Crystal record: SrSn2 (C2/m)

This crystal was modelled from SrSb2 (P21/m) by replacing Sb by Sn.

Method
VASP relaxed the cell in PBEsol, with PBE PAW potentials (Sr_sv, Sn_d), a 450 eV cutoff, Gaussian smearing of 0.1 eV. That geometry also served for the hybrid HSE06 (VASP). A copy was also relaxed with the machine-learned potential PET-OMAD-S and r2SCAN (VASP).

Computing times, on virtual CPUs of a shared Intel Xeon server
Method | k-points | One run
PBEsol (VASP) | 7×8×4 | 3.5 min on 1 CPU
r2SCAN (VASP) | 7×8×4 | 2.6 min on 4 CPUs
OFR2 (VASP) | 7×8×4 | 2.4 min on 6 CPUs
HSE06 (VASP) | 6×8×4 | 15 min on 16 CPUs
RPA@r2SCAN (VASP) | n/a | 83 min on 16 CPUs
PET-OMAD-S | n/a | under 1 s on 1 CPU
One run is the wall time to compute the 6-atom cell from scratch, at fixed geometry with those k-points, plus any analysis of its bands, orbitals and charges, which differs between methods. HSE06 (VASP) takes its exact exchange from every second k-point along each axis. The RPA's time for a cell covers about twenty starts of its program, on the primitive cell and several k-meshes, which count as one run.

An atom moved by 0.9 Å as the cell relaxed, so its bonds may not be those that it was built with. The cell's proportions changed by 38% as it relaxed. The relaxed crystal lies within 0.1 Å of the higher symmetry P-3m1. In a test of crystals so near a higher symmetry, about one in twenty had stopped over 1 meV per atom short of its minimum. HSE06 tends to make a metal's bands too wide and its moments too large, so a GGA is often nearer to measurement. The density of states is a broadened average over interpolated bands, and can be 20% or more from the value at the Fermi level itself.

Structure
The crystal is monoclinic (C2/m). Its 6-atom cell in POSCAR format:
SrSn2
1.0
5.2813 0 0.6003
0 4.5925 0
-0.9523 0 7.8039
Sr Sn
2 4
Direct
0 0.75 0.25
0 0.25 0.75
0.3853 0.75 0.9169
0.6147 0.25 0.0831
0.6146 0.75 0.5831
0.3854 0.25 0.4169

Properties
Property | Method and value
Formation energy (eV/atom) | PBEsol gives −0.552, PET-OMAD-S gives −0.555, r2SCAN gives −0.594
Volume per atom (Å³) | PBEsol gives 31.98, PET-OMAD-S gives 32.10, r2SCAN gives 33.19
Bulk modulus (GPa) | PET-OMAD-S gives 35
Density of states within 0.4 eV of E_F (states/eV per atom) | PBEsol gives 0.16, HSE06 gives 0.10, r2SCAN gives 0.11

It has no band gap in PBEsol. It has none in HSE06 either.

Stability
At 0 K, PBEsol finds no imaginary vibration at the zone centre. The RPA's numerical error is about 5 meV per atom in a crystal with a clear gap and 15 in one without, or at times three times that, so it doesn't resolve smaller differences. In RPA@r2SCAN (VASP), at the PBEsol geometry and so with some strain energy, this crystal's formation energy from the elements is −0.569 eV/atom.